Crystal record: Pd7Ga (Fm-3m)

This crystal was derived from Pd7Sn (Fm-3m) by replacing Sn by Ga.

How was it computed?
r2SCAN: meta-GGA DFT, gave the structure
HSE06: hybrid DFT, relaxed for itself
PBEsol: plane-wave DFT, relaxed for itself

Computing times, on virtual CPUs of a shared AMD EPYC server
Method | k-points | One run
r2SCAN | 9×9×9 | 35 s on 1 CPU
PBEsol | 9×9×9 | 25 s on 1 CPU
r2SCAN+SOC | 9×9×9 | 70 s on 6 CPUs
HSE06 | 7×7×7 | 26 s on 8 CPUs
PBEsol+DMFT (w2dynamics) | 12×12×12 | not given
One run is the wall time to compute the 8-atom cell from scratch, at fixed geometry with those k-points, plus any analysis of its bands, orbitals and charges, which differs between methods. DMFT's k-points and times are for primitive cells, which can have fewer atoms, and one run covers its bands and all the iterations of its loop.

The resistivity is only the part that phonons cause in a perfect, ordered crystal, by the Boltzmann equation with harmonic phonons and no thermal expansion. In tests, half of 74 compounds measured 1.1 to 2 times r2SCAN's value, or 1.2 to 2.1 times PBEsol's, in part from their defects. A quarter measured more, carbides often several times as much, and a few about a third less than was computed. HSE06 tends to make a metal's bands too wide and its moments too large, so a GGA is often nearer to measurement. The density of states is a broadened average over interpolated bands, and can be 20% or more from the value at the Fermi level itself.

Where are the atoms?
The crystal is cubic, Fm-3m (No. 225), with a = 7.790 Å. Its sites are Pd 4a (0, 0, 0), 24d (0, 1/4, 1/4); Ga 4b (0, 0, 1/2).

What is known of its stability?
At 0 K, r2SCAN finds no imaginary vibration in a supercell of 64 atoms.

What does the calculation predict?
Formation energy (eV/atom): r2SCAN gives −0.247, HSE06 gives −0.331, PBEsol gives −0.252
Volume per atom (Å³): r2SCAN gives 14.77, HSE06 gives 14.75, PBEsol gives 14.44
Resistivity from phonons at 300 K (mean over directions), in μΩ cm: r2SCAN gives 22.6, PBEsol gives 17.7
Bulk modulus (GPa): HSE06 gives 175, PBEsol gives 198
Density of states at E_F (states/eV per atom): r2SCAN gives 1.29, HSE06 gives 0.94, PBEsol gives 1.34

It has no band gap in r2SCAN, and the states at the Fermi level are mainly Pd d. It has none in HSE06 either. Dynamical mean-field theory (PBEsol+DMFT in w2dynamics; U = 5.1 eV and J = 0.7 eV on Pd d) describes the paramagnet at 600 K. Such results depend on U and J. The paramagnet is a Fermi liquid. It has a mass enhancement of 1.2 and no large unscreened d moment.